Relaxed structures: ZrSiC2

Biaxial strain was applied to ZrSiC2 in the (0001) plane. Positive strain is tensile. Indices refer to the conventional cell of the ordered crystal (P3m1). The atoms and the rest of the lattice relaxed, so that the only stress is the imposed one.

ZrSiC2 (P3m1), relaxed in r2SCAN:
{"group": "P3m1", "cell": {"a": 3.31, "c": 16.85}, "sites": [["C", "1a", 0, 0, 0.3783], ["C", "1a", 0, 0, 0.8593], ["C", "1b", "1/3", "2/3", 0.0457], ["C", "1b", "1/3", "2/3", 0.7136], ["C", "1c", "2/3", "1/3", 0.2323], ["C", "1c", "2/3", "1/3", 0.5255], ["Si", "1a", 0, 0, 0.4921], ["Si", "1b", "1/3", "2/3", 0.826], ["Si", "1c", "2/3", "1/3", 0.3438], ["Zr", "1a", 0, 0, 0.9933], ["Zr", "1b", "1/3", "2/3", 0.177], ["Zr", "1c", "2/3", "1/3", 0.6594]]}

ZrSiC2 (P3m1), -1.6% biaxial strain in the (0001) plane, relaxed in r2SCAN:
{"group": "P3m1", "cell": {"a": 3.257, "c": 16.982}, "sites": [["C", "1a", 0, 0, 0.3785], ["C", "1a", 0, 0, 0.859], ["C", "1b", "1/3", "2/3", 0.0464], ["C", "1b", "1/3", "2/3", 0.7142], ["C", "1c", "2/3", "1/3", 0.2335], ["C", "1c", "2/3", "1/3", 0.5251], ["Si", "1a", 0, 0, 0.4917], ["Si", "1b", "1/3", "2/3", 0.8259], ["Si", "1c", "2/3", "1/3", 0.3443], ["Zr", "1a", 0, 0, 0.9923], ["Zr", "1b", "1/3", "2/3", 0.1767], ["Zr", "1c", "2/3", "1/3", 0.6585]]}

ZrSiC2 (P3m1), -1.6% biaxial strain in the (0001) plane, relaxed in PBEsol:
{"group": "P3m1", "cell": {"a": 3.237, "c": 16.943}, "sites": [["C", "1a", 0, 0, 0.3786], ["C", "1a", 0, 0, 0.8592], ["C", "1b", "1/3", "2/3", 0.0463], ["C", "1b", "1/3", "2/3", 0.7145], ["C", "1c", "2/3", "1/3", 0.2334], ["C", "1c", "2/3", "1/3", 0.5251], ["Si", "1a", 0, 0, 0.4921], ["Si", "1b", "1/3", "2/3", 0.8266], ["Si", "1c", "2/3", "1/3", 0.3446], ["Zr", "1a", 0, 0, 0.9921], ["Zr", "1b", "1/3", "2/3", 0.1758], ["Zr", "1c", "2/3", "1/3", 0.658]]}

ZrSiC2 (P3m1), -0.8% biaxial strain in the (0001) plane, relaxed in r2SCAN:
{"group": "P3m1", "cell": {"a": 3.284, "c": 16.916}, "sites": [["C", "1a", 0, 0, 0.3784], ["C", "1a", 0, 0, 0.8591], ["C", "1b", "1/3", "2/3", 0.0461], ["C", "1b", "1/3", "2/3", 0.7139], ["C", "1c", "2/3", "1/3", 0.2329], ["C", "1c", "2/3", "1/3", 0.5253], ["Si", "1a", 0, 0, 0.4919], ["Si", "1b", "1/3", "2/3", 0.8259], ["Si", "1c", "2/3", "1/3", 0.3441], ["Zr", "1a", 0, 0, 0.9928], ["Zr", "1b", "1/3", "2/3", 0.1768], ["Zr", "1c", "2/3", "1/3", 0.659]]}

ZrSiC2 (P3m1), -0.8% biaxial strain in the (0001) plane, relaxed in PBEsol:
{"group": "P3m1", "cell": {"a": 3.263, "c": 16.873}, "sites": [["C", "1a", 0, 0, 0.3784], ["C", "1a", 0, 0, 0.8594], ["C", "1b", "1/3", "2/3", 0.046], ["C", "1b", "1/3", "2/3", 0.7141], ["C", "1c", "2/3", "1/3", 0.2328], ["C", "1c", "2/3", "1/3", 0.5253], ["Si", "1a", 0, 0, 0.4923], ["Si", "1b", "1/3", "2/3", 0.8267], ["Si", "1c", "2/3", "1/3", 0.3444], ["Zr", "1a", 0, 0, 0.9926], ["Zr", "1b", "1/3", "2/3", 0.1759], ["Zr", "1c", "2/3", "1/3", 0.6585]]}

ZrSiC2 (P3m1), +0.8% biaxial strain in the (0001) plane, relaxed in r2SCAN:
{"group": "P3m1", "cell": {"a": 3.337, "c": 16.784}, "sites": [["C", "1a", 0, 0, 0.3781], ["C", "1a", 0, 0, 0.8595], ["C", "1b", "1/3", "2/3", 0.0454], ["C", "1b", "1/3", "2/3", 0.7132], ["C", "1c", "2/3", "1/3", 0.2316], ["C", "1c", "2/3", "1/3", 0.5257], ["Si", "1a", 0, 0, 0.4923], ["Si", "1b", "1/3", "2/3", 0.826], ["Si", "1c", "2/3", "1/3", 0.3435], ["Zr", "1a", 0, 0, 0.9938], ["Zr", "1b", "1/3", "2/3", 0.1771], ["Zr", "1c", "2/3", "1/3", 0.6599]]}

ZrSiC2 (P3m1), +0.8% biaxial strain in the (0001) plane, relaxed in PBEsol:
{"group": "P3m1", "cell": {"a": 3.316, "c": 16.731}, "sites": [["C", "1a", 0, 0, 0.3781], ["C", "1a", 0, 0, 0.8597], ["C", "1b", "1/3", "2/3", 0.0452], ["C", "1b", "1/3", "2/3", 0.7134], ["C", "1c", "2/3", "1/3", 0.2315], ["C", "1c", "2/3", "1/3", 0.5256], ["Si", "1a", 0, 0, 0.4927], ["Si", "1b", "1/3", "2/3", 0.8268], ["Si", "1c", "2/3", "1/3", 0.3439], ["Zr", "1a", 0, 0, 0.9936], ["Zr", "1b", "1/3", "2/3", 0.1762], ["Zr", "1c", "2/3", "1/3", 0.6595]]}

ZrSiC2 (P3m1), +1.6% biaxial strain in the (0001) plane, relaxed in r2SCAN:
{"group": "P3m1", "cell": {"a": 3.363, "c": 16.716}, "sites": [["C", "1a", 0, 0, 0.378], ["C", "1a", 0, 0, 0.8596], ["C", "1b", "1/3", "2/3", 0.0451], ["C", "1b", "1/3", "2/3", 0.7129], ["C", "1c", "2/3", "1/3", 0.2309], ["C", "1c", "2/3", "1/3", 0.5259], ["Si", "1a", 0, 0, 0.4925], ["Si", "1b", "1/3", "2/3", 0.826], ["Si", "1c", "2/3", "1/3", 0.3433], ["Zr", "1a", 0, 0, 0.9943], ["Zr", "1b", "1/3", "2/3", 0.1773], ["Zr", "1c", "2/3", "1/3", 0.6604]]}

ZrSiC2 (P3m1), +1.6% biaxial strain in the (0001) plane, relaxed in PBEsol:
{"group": "P3m1", "cell": {"a": 3.342, "c": 16.658}, "sites": [["C", "1a", 0, 0, 0.3779], ["C", "1a", 0, 0, 0.8598], ["C", "1b", "1/3", "2/3", 0.0448], ["C", "1b", "1/3", "2/3", 0.713], ["C", "1c", "2/3", "1/3", 0.2308], ["C", "1c", "2/3", "1/3", 0.5258], ["Si", "1a", 0, 0, 0.493], ["Si", "1b", "1/3", "2/3", 0.8269], ["Si", "1c", "2/3", "1/3", 0.3437], ["Zr", "1a", 0, 0, 0.9941], ["Zr", "1b", "1/3", "2/3", 0.1764], ["Zr", "1c", "2/3", "1/3", 0.66]]}

ZrSiC2 (P3m1), +1.6% biaxial strain in the (0001) plane, other dimensions held, relaxed in r2SCAN:
{"group": "P3m1", "cell": {"a": 3.363, "c": 16.85}, "sites": [["C", "1a", 0, 0, 0.3781], ["C", "1a", 0, 0, 0.8597], ["C", "1b", "1/3", "2/3", 0.0453], ["C", "1b", "1/3", "2/3", 0.713], ["C", "1c", "2/3", "1/3", 0.2312], ["C", "1c", "2/3", "1/3", 0.5259], ["Si", "1a", 0, 0, 0.4923], ["Si", "1b", "1/3", "2/3", 0.8258], ["Si", "1c", "2/3", "1/3", 0.3432], ["Zr", "1a", 0, 0, 0.9942], ["Zr", "1b", "1/3", "2/3", 0.1772], ["Zr", "1c", "2/3", "1/3", 0.6603]]}

ZrSiC2 (P3m1), +1.6% biaxial strain in the (0001) plane, other dimensions held, relaxed in PBEsol:
{"group": "P3m1", "cell": {"a": 3.342, "c": 16.802}, "sites": [["C", "1a", 0, 0, 0.378], ["C", "1a", 0, 0, 0.8599], ["C", "1b", "1/3", "2/3", 0.0451], ["C", "1b", "1/3", "2/3", 0.7132], ["C", "1c", "2/3", "1/3", 0.231], ["C", "1c", "2/3", "1/3", 0.5258], ["Si", "1a", 0, 0, 0.4927], ["Si", "1b", "1/3", "2/3", 0.8267], ["Si", "1c", "2/3", "1/3", 0.3436], ["Zr", "1a", 0, 0, 0.994], ["Zr", "1b", "1/3", "2/3", 0.1763], ["Zr", "1c", "2/3", "1/3", 0.6598]]}
